Relaxed structures: GaAl4P2As3

In GaAl4P2As3, a fraction x of the As atoms was replaced by Sb. Every composition used one cell of 20 atoms with 6 of these sites, and the atoms and the lattice relaxed.

GaAl4P2As3 (Imm2), relaxed in HSE06 (VASP):
{"group": "Imm2", "cell": {"a": 3.951, "b": 3.951, "c": 27.969}, "sites": [["Al", "2b", 0, 0.5, 0.0013], ["Al", "2b", 0, 0.5, 0.2], ["Al", "2b", 0, 0.5, 0.3987], ["Al", "2b", 0, 0.5, 0.5972], ["As", "2a", 0, 0, 0.1486], ["As", "2a", 0, 0, 0.7513], ["As", "2a", 0, 0, 0.95], ["Ga", "2b", 0, 0.5, 0.8028], ["P", "2a", 0, 0, 0.3509], ["P", "2a", 0, 0, 0.5493]]}

GaAl4P2As3 (Imm2), relaxed in PBEsol (VASP):
{"group": "Imm2", "cell": {"a": 3.953, "b": 3.954, "c": 27.953}, "sites": [["Al", "2a", 0, 0, 0.0013], ["Al", "2a", 0, 0, 0.2002], ["Al", "2a", 0, 0, 0.3984], ["Al", "2a", 0, 0, 0.5971], ["As", "2b", 0, 0.5, 0.1487], ["As", "2b", 0, 0.5, 0.7516], ["As", "2b", 0, 0.5, 0.9498], ["Ga", "2a", 0, 0, 0.803], ["P", "2b", 0, 0.5, 0.3507], ["P", "2b", 0, 0.5, 0.5492]]}

Ga2Al8P4SbAs5 (C2), relaxed in PBEsol (VASP):
{"group": "C2", "cell": {"a": 5.639, "b": 28.186, "c": 5.639, "beta": 90.01}, "sites": [["Al", "4c", 0.2377, 0.5466, 0.7627], ["Al", "4c", 0.2396, 0.6561, 0.2393], ["Al", "4c", 0.2474, 0.2504, 0.2535], ["Al", "4c", 0.2498, 0.3515, 0.753], ["As", "2a", 0, 0.6017, 0], ["As", "2a", 0, 0.8002, 0], ["As", "2a", 0, 0.9959, 0], ["As", "2b", 0, 0.3018, 0.5], ["As", "2b", 0, 0.4961, 0.5], ["Ga", "4c", 0.2469, 0.9454, 0.7459], ["P", "2a", 0, 0.2034, 0], ["P", "2a", 0, 0.3992, 0], ["P", "2b", 0, 0.7032, 0.5], ["P", "2b", 0, 0.8975, 0.5], ["Sb", "2b", 0, 0.101, 0.5]]}

Ga2Al8P4SbAs5 (C2), relaxed in r2SCAN (VASP):
{"group": "C2", "cell": {"a": 5.641, "b": 28.198, "c": 5.641, "beta": 90.0}, "sites": [["Al", "4c", 0.2377, 0.9533, 0.7375], ["Al", "4c", 0.2395, 0.844, 0.2608], ["Al", "4c", 0.2475, 0.2495, 0.2468], ["Al", "4c", 0.2498, 0.1486, 0.7475], ["As", "2a", 0, 0.0037, 0], ["As", "2a", 0, 0.1984, 0], ["As", "2b", 0, 0.5038, 0.5], ["As", "2b", 0, 0.6997, 0.5], ["As", "2b", 0, 0.8984, 0.5], ["Ga", "4c", 0.2468, 0.5545, 0.7539], ["P", "2a", 0, 0.6026, 0], ["P", "2a", 0, 0.7968, 0], ["P", "2b", 0, 0.101, 0.5], ["P", "2b", 0, 0.2966, 0.5], ["Sb", "2a", 0, 0.399, 0]]}

GaAl4P2Sb2As (C2), relaxed in PBEsol (VASP):
{"group": "C2", "cell": {"a": 5.779, "b": 28.926, "c": 5.779, "beta": 90.0}, "sites": [["Al", "4c", 0.2373, 0.3458, 0.7559], ["Al", "4c", 0.247, 0.7563, 0.7494], ["Al", "4c", 0.2473, 0.6435, 0.25], ["Al", "4c", 0.2495, 0.9502, 0.778], ["As", "2a", 0, 0.0031, 0], ["As", "2a", 0, 0.3973, 0], ["Ga", "4c", 0.2385, 0.054, 0.2463], ["P", "2a", 0, 0.5981, 0], ["P", "2a", 0, 0.8019, 0], ["P", "2b", 0, 0.0999, 0.5], ["P", "2b", 0, 0.3003, 0.5], ["Sb", "2a", 0, 0.1999, 0], ["Sb", "2b", 0, 0.5013, 0.5], ["Sb", "2b", 0, 0.6998, 0.5], ["Sb", "2b", 0, 0.8988, 0.5]]}

GaAl4P2Sb2As (C2), relaxed in r2SCAN (VASP):
{"group": "C2", "cell": {"a": 5.786, "b": 28.978, "c": 5.786, "beta": 90.03}, "sites": [["Al", "4c", 0.2373, 0.346, 0.7564], ["Al", "4c", 0.2472, 0.7562, 0.7491], ["Al", "4c", 0.2474, 0.6436, 0.2503], ["Al", "4c", 0.2497, 0.9501, 0.7773], ["As", "2a", 0, 0.0027, 0], ["As", "2a", 0, 0.3974, 0], ["Ga", "4c", 0.2385, 0.0538, 0.2457], ["P", "2a", 0, 0.5984, 0], ["P", "2a", 0, 0.8018, 0], ["P", "2b", 0, 0.0999, 0.5], ["P", "2b", 0, 0.3005, 0.5], ["Sb", "2a", 0, 0.2, 0], ["Sb", "2b", 0, 0.5013, 0.5], ["Sb", "2b", 0, 0.6999, 0.5], ["Sb", "2b", 0, 0.8987, 0.5]]}

Ga2Al8P4Sb5As (C2), relaxed in PBEsol (VASP):
{"group": "C2", "cell": {"a": 5.825, "b": 29.194, "c": 5.825, "beta": 90.03}, "sites": [["Al", "4c", 0.2348, 0.4536, 0.2656], ["Al", "4c", 0.2466, 0.8424, 0.2456], ["Al", "4c", 0.2478, 0.1436, 0.7532], ["Al", "4c", 0.2495, 0.2545, 0.2532], ["As", "2b", 0, 0.5059, 0.5], ["Ga", "4c", 0.2429, 0.5557, 0.7426], ["P", "2a", 0, 0.5998, 0], ["P", "2a", 0, 0.7975, 0], ["P", "2b", 0, 0.1, 0.5], ["P", "2b", 0, 0.2995, 0.5], ["Sb", "2a", 0, 0.0036, 0], ["Sb", "2a", 0, 0.1998, 0], ["Sb", "2a", 0, 0.3982, 0], ["Sb", "2b", 0, 0.6983, 0.5], ["Sb", "2b", 0, 0.8979, 0.5]]}

Ga2Al8P4Sb5As (C2), relaxed in r2SCAN (VASP):
{"group": "C2", "cell": {"a": 5.835, "b": 29.255, "c": 5.834, "beta": 90.06}, "sites": [["Al", "4c", 0.2354, 0.9535, 0.7649], ["Al", "4c", 0.2469, 0.3426, 0.7461], ["Al", "4c", 0.2477, 0.6438, 0.2529], ["Al", "4c", 0.2497, 0.7544, 0.7525], ["As", "2a", 0, 0.0054, 0], ["Ga", "4c", 0.2421, 0.0555, 0.2422], ["P", "2a", 0, 0.6001, 0], ["P", "2a", 0, 0.7993, 0], ["P", "2b", 0, 0.1, 0.5], ["P", "2b", 0, 0.2977, 0.5], ["Sb", "2a", 0, 0.1984, 0], ["Sb", "2a", 0, 0.398, 0], ["Sb", "2b", 0, 0.5036, 0.5], ["Sb", "2b", 0, 0.6997, 0.5], ["Sb", "2b", 0, 0.8982, 0.5]]}

GaAl4P2Sb3 (Imm2), relaxed in HSE06 (VASP):
{"group": "Imm2", "cell": {"a": 4.152, "b": 4.155, "c": 29.478}, "sites": [["Al", "2a", 0, 0, 0.0043], ["Al", "2a", 0, 0, 0.2001], ["Al", "2a", 0, 0, 0.3956], ["Al", "2a", 0, 0, 0.5911], ["Ga", "2a", 0, 0, 0.8085], ["P", "2b", 0, 0.5, 0.0478], ["P", "2b", 0, 0.5, 0.8525], ["Sb", "2b", 0, 0.5, 0.2545], ["Sb", "2b", 0, 0.5, 0.45], ["Sb", "2b", 0, 0.5, 0.6457]]}

GaAl4P2Sb3 (Imm2), relaxed in PBEsol (VASP):
{"group": "Imm2", "cell": {"a": 4.152, "b": 4.153, "c": 29.429}, "sites": [["Al", "2a", 0, 0, 0.0044], ["Al", "2a", 0, 0, 0.2003], ["Al", "2a", 0, 0, 0.3953], ["Al", "2a", 0, 0, 0.5909], ["Ga", "2a", 0, 0, 0.8088], ["P", "2b", 0, 0.5, 0.0477], ["P", "2b", 0, 0.5, 0.8524], ["Sb", "2b", 0, 0.5, 0.2549], ["Sb", "2b", 0, 0.5, 0.4498], ["Sb", "2b", 0, 0.5, 0.6456]]}

GaAl4P2Sb3 (started in Imm2), relaxed in r2SCAN (VASP):
{"group": "C2", "cell": {"a": 5.882, "b": 29.506, "c": 4.158, "beta": 134.97}, "sites": [["Al", "2a", 0, 0.409, 0], ["Al", "2a", 0, 0.6046, 0], ["Al", "2a", 0, 0.7998, 0], ["Al", "2a", 0, 0.9957, 0], ["Ga", "2a", 0, 0.1915, 0], ["P", "2b", 0, 0.4522, 0.5], ["P", "2b", 0, 0.6475, 0.5], ["Sb", "2b", 0, 0.0501, 0.5], ["Sb", "2b", 0, 0.2453, 0.5], ["Sb", "2b", 0, 0.8543, 0.5]]}
